Computed properties of Cu3AgZn2Si2S8 (P1)

Cu3AgZn2Si2S8 was derived from Cu2ZnSiS4 (Pmn21) by replacing 25% of the Cu by Ag in an ordered pattern.

How was it computed?
Structure relaxed by HSE06 in the program VASP. Relaxed separately: r2SCAN (VASP) and the machine-learned potential PET-OMat-S+D3(BJ).

Computing times, on virtual CPUs of a shared Intel Xeon server
Method | k-points | One run
HSE06 (VASP) | 2×2×2 | not given
r2SCAN (VASP) | 4×4×4 | not given
TASK (GPAW) | 4×4×4 | 29 min on 8 CPUs
HSE12s (VASP) | 2×2×2 | not given
PET-OMat-S+D3(BJ) | n/a | under 1 s on 1 CPU
One run is the wall time to compute the 16-atom cell from scratch, at fixed geometry with those k-points, plus any analysis of its bands, orbitals and charges, which differs between methods. Semilocal runs correct the energies, forces and stresses of HSE06 (VASP) for a coarse k-mesh, and a single run's time leaves them out.

The formation energy's elemental references include the S8 molecule. The HSE06 k-mesh is coarse, which can put its gap about 0.1 eV off.

Where are the atoms?
The crystal is triclinic, P1 (No. 1), with a = 6.224 Å, b = 6.596 Å, c = 7.378 Å, α = 90.0°, β = 90.2°, γ = 90.2°. Its sites are Si (0.011, 0.670, 0.996), (0.505, 0.333, 0.504); S (0.130, 0.371, 0.983), (0.628, 0.637, 0.503), (0.666, 0.680, 0.999), (0.164, 0.334, 0.515), (0.133, 0.811, 0.235), (0.591, 0.169, 0.265), (0.125, 0.838, 0.765), (0.623, 0.169, 0.735); Ag (0.989, 0.166, 0.246); Cu (0.505, 0.818, 0.254), (0.993, 0.167, 0.752), (0.498, 0.830, 0.748); Zn (0.509, 0.357, 0.996), (0.008, 0.652, 0.505).

What does the calculation predict?
Property | HSE06 | r2SCAN | PET-OMat-S+D3(BJ)
Band gap (eV) | 2.64 | 1.75 | n/a
Formation energy (eV/atom) | −0.658 | −0.659 | −0.598
Volume per atom (Å³) | 18.93 | 18.57 | 18.28
Bulk modulus (GPa) | n/a | n/a | 83

In HSE06 the gap is direct; the valence edge is mainly Cu d and S p.

What is known of its stability?
At 0 K, PET-OMat-S+D3(BJ) finds no imaginary vibration in a supercell of 64 atoms. Its HSE06 energy of mixing from Cu2ZnSiS4 and Ag2ZnSiS4 in the Pmn21 structure is +9 meV/atom.